Relaxed structures: Zr3AlN

A uniaxial stress strained Zr3AlN along [010]. Positive strain is tensile. The atoms and the rest of the lattice relaxed, so that the only stress is the imposed one.

Zr3AlN (Cmcm), relaxed in LDA (our DFT code):
{"group": "Cmcm", "cell": {"a": 3.313, "b": 11.378, "c": 8.86}, "sites": [["Al", "4c", 0, 0.2532, 0.25], ["N", "4a", 0, 0, 0], ["Zr", "4c", 0, 0.0444, 0.75], ["Zr", "8f", 0, 0.3735, 0.5427]]}

Zr3AlN (Cmcm), relaxed in r2SCAN+rVV10 (our DFT code):
{"group": "Cmcm", "cell": {"a": 3.366, "b": 11.51, "c": 8.972}, "sites": [["Al", "4c", 0, 0.2523, 0.25], ["N", "4a", 0, 0, 0], ["Zr", "4c", 0, 0.0453, 0.75], ["Zr", "8f", 0, 0.3731, 0.5425]]}

Zr3AlN (Cmcm), +1% uniaxial strain along [010], relaxed in r2SCAN (our DFT code):
{"group": "Cmcm", "cell": {"a": 3.364, "b": 11.663, "c": 8.963}, "sites": [["Al", "4c", 0, 0.2535, 0.25], ["N", "4a", 0, 0, 0], ["Zr", "4c", 0, 0.0456, 0.75], ["Zr", "8f", 0, 0.374, 0.5432]]}

Zr3AlN (Cmcm), +1% uniaxial strain along [010], relaxed in PBEsol (VASP):
{"group": "Cmcm", "cell": {"a": 3.33, "b": 11.57, "c": 8.912}, "sites": [["Al", "4c", 0, 0.2535, 0.25], ["N", "4a", 0, 0, 0], ["Zr", "4c", 0, 0.0443, 0.75], ["Zr", "8f", 0, 0.374, 0.5427]]}

Zr3AlN (Cmcm), +1% uniaxial strain along [010], relaxed in LDA (our DFT code):
{"group": "Cmcm", "cell": {"a": 3.303, "b": 11.493, "c": 8.835}, "sites": [["Al", "4c", 0, 0.2542, 0.25], ["N", "4a", 0, 0, 0], ["Zr", "4c", 0, 0.0447, 0.75], ["Zr", "8f", 0, 0.374, 0.5433]]}

Zr3AlN (Cmcm), +1% uniaxial strain along [010], relaxed in r2SCAN+rVV10 (our DFT code):
{"group": "Cmcm", "cell": {"a": 3.358, "b": 11.627, "c": 8.949}, "sites": [["Al", "4c", 0, 0.2532, 0.25], ["N", "4a", 0, 0, 0], ["Zr", "4c", 0, 0.0455, 0.75], ["Zr", "8f", 0, 0.3737, 0.543]]}

Zr3AlN (Cmcm), +1% uniaxial strain along [010], relaxed in HSE06 (our DFT code):
{"group": "Cmcm", "cell": {"a": 3.348, "b": 11.628, "c": 8.946}, "sites": [["Al", "4c", 0, 0.2533, 0.25], ["N", "4a", 0, 0, 0], ["Zr", "4c", 0, 0.045, 0.75], ["Zr", "8f", 0, 0.3747, 0.5424]]}

Zr3AlN (Cmcm), +2% uniaxial strain along [010], relaxed in r2SCAN (our DFT code):
{"group": "Cmcm", "cell": {"a": 3.356, "b": 11.778, "c": 8.939}, "sites": [["Al", "4c", 0, 0.2543, 0.25], ["N", "4a", 0, 0, 0], ["Zr", "4c", 0, 0.0459, 0.75], ["Zr", "8f", 0, 0.3746, 0.5438]]}

Zr3AlN (Cmcm), +2% uniaxial strain along [010], relaxed in PBEsol (VASP):
{"group": "Cmcm", "cell": {"a": 3.322, "b": 11.684, "c": 8.887}, "sites": [["Al", "4c", 0, 0.2544, 0.25], ["N", "4a", 0, 0, 0], ["Zr", "4c", 0, 0.0447, 0.75], ["Zr", "8f", 0, 0.3746, 0.5433]]}

Zr3AlN (Cmcm), +2% uniaxial strain along [010], relaxed in LDA (our DFT code):
{"group": "Cmcm", "cell": {"a": 3.294, "b": 11.606, "c": 8.809}, "sites": [["Al", "4c", 0, 0.2551, 0.25], ["N", "4a", 0, 0, 0], ["Zr", "4c", 0, 0.0451, 0.75], ["Zr", "8f", 0, 0.3746, 0.544]]}

Zr3AlN (Cmcm), +2% uniaxial strain along [010], relaxed in r2SCAN+rVV10 (our DFT code):
{"group": "Cmcm", "cell": {"a": 3.349, "b": 11.742, "c": 8.926}, "sites": [["Al", "4c", 0, 0.254, 0.25], ["N", "4a", 0, 0, 0], ["Zr", "4c", 0, 0.0458, 0.75], ["Zr", "8f", 0, 0.3742, 0.5436]]}

Zr3AlN (Cmcm), +2% uniaxial strain along [010], relaxed in HSE06 (our DFT code):
{"group": "Cmcm", "cell": {"a": 3.34, "b": 11.743, "c": 8.923}, "sites": [["Al", "4c", 0, 0.2542, 0.25], ["N", "4a", 0, 0, 0], ["Zr", "4c", 0, 0.0453, 0.75], ["Zr", "8f", 0, 0.3753, 0.5431]]}

Zr3AlN (Cmcm), +3% uniaxial strain along [010], relaxed in r2SCAN (our DFT code):
{"group": "Cmcm", "cell": {"a": 3.348, "b": 11.894, "c": 8.915}, "sites": [["Al", "4c", 0, 0.2552, 0.25], ["N", "4a", 0, 0, 0], ["Zr", "4c", 0, 0.0463, 0.75], ["Zr", "8f", 0, 0.3752, 0.5446]]}

Zr3AlN (Cmcm), +3% uniaxial strain along [010], relaxed in PBEsol (VASP):
{"group": "Cmcm", "cell": {"a": 3.313, "b": 11.799, "c": 8.861}, "sites": [["Al", "4c", 0, 0.2554, 0.25], ["N", "4a", 0, 0, 0], ["Zr", "4c", 0, 0.0451, 0.75], ["Zr", "8f", 0, 0.3753, 0.5442]]}

Zr3AlN (Cmcm), +3% uniaxial strain along [010], relaxed in LDA (our DFT code):
{"group": "Cmcm", "cell": {"a": 3.285, "b": 11.72, "c": 8.781}, "sites": [["Al", "4c", 0, 0.2562, 0.25], ["N", "4a", 0, 0, 0], ["Zr", "4c", 0, 0.0456, 0.75], ["Zr", "8f", 0, 0.3753, 0.545]]}

Zr3AlN (Cmcm), +3% uniaxial strain along [010], relaxed in r2SCAN+rVV10 (our DFT code):
{"group": "Cmcm", "cell": {"a": 3.341, "b": 11.857, "c": 8.901}, "sites": [["Al", "4c", 0, 0.2549, 0.25], ["N", "4a", 0, 0, 0], ["Zr", "4c", 0, 0.0461, 0.75], ["Zr", "8f", 0, 0.3748, 0.5443]]}

Zr3AlN (Cmcm), +3% uniaxial strain along [010], relaxed in HSE06 (our DFT code):
{"group": "Cmcm", "cell": {"a": 3.333, "b": 11.858, "c": 8.898}, "sites": [["Al", "4c", 0, 0.2551, 0.25], ["N", "4a", 0, 0, 0], ["Zr", "4c", 0, 0.0457, 0.75], ["Zr", "8f", 0, 0.376, 0.5439]]}

Zr3AlN (Cmcm), +3% uniaxial strain along [010], other dimensions held, relaxed in r2SCAN (our DFT code):
{"group": "Cmcm", "cell": {"a": 3.372, "b": 11.894, "c": 8.988}, "sites": [["Al", "4c", 0, 0.2547, 0.25], ["N", "4a", 0, 0, 0], ["Zr", "4c", 0, 0.0457, 0.75], ["Zr", "8f", 0, 0.3754, 0.5438]]}

Zr3AlN (Cmcm), +3% uniaxial strain along [010], other dimensions held, relaxed in PBEsol (VASP):
{"group": "Cmcm", "cell": {"a": 3.34, "b": 11.799, "c": 8.936}, "sites": [["Al", "4c", 0, 0.2546, 0.25], ["N", "4a", 0, 0, 0], ["Zr", "4c", 0, 0.0443, 0.75], ["Zr", "8f", 0, 0.3756, 0.5431]]}

Zr3AlN (Cmcm), +3% uniaxial strain along [010], other dimensions held, relaxed in LDA (our DFT code):
{"group": "Cmcm", "cell": {"a": 3.312, "b": 11.72, "c": 8.86}, "sites": [["Al", "4c", 0, 0.2552, 0.25], ["N", "4a", 0, 0, 0], ["Zr", "4c", 0, 0.0448, 0.75], ["Zr", "8f", 0, 0.3756, 0.5438]]}

Zr3AlN (Cmcm), +3% uniaxial strain along [010], other dimensions held, relaxed in r2SCAN+rVV10 (our DFT code):
{"group": "Cmcm", "cell": {"a": 3.366, "b": 11.857, "c": 8.972}, "sites": [["Al", "4c", 0, 0.2543, 0.25], ["N", "4a", 0, 0, 0], ["Zr", "4c", 0, 0.0455, 0.75], ["Zr", "8f", 0, 0.3751, 0.5435]]}

Zr3AlN (Cmcm), +3% uniaxial strain along [010], other dimensions held, relaxed in HSE06 (our DFT code):
{"group": "Cmcm", "cell": {"a": 3.356, "b": 11.858, "c": 8.969}, "sites": [["Al", "4c", 0, 0.2546, 0.25], ["N", "4a", 0, 0, 0], ["Zr", "4c", 0, 0.0451, 0.75], ["Zr", "8f", 0, 0.3762, 0.5431]]}
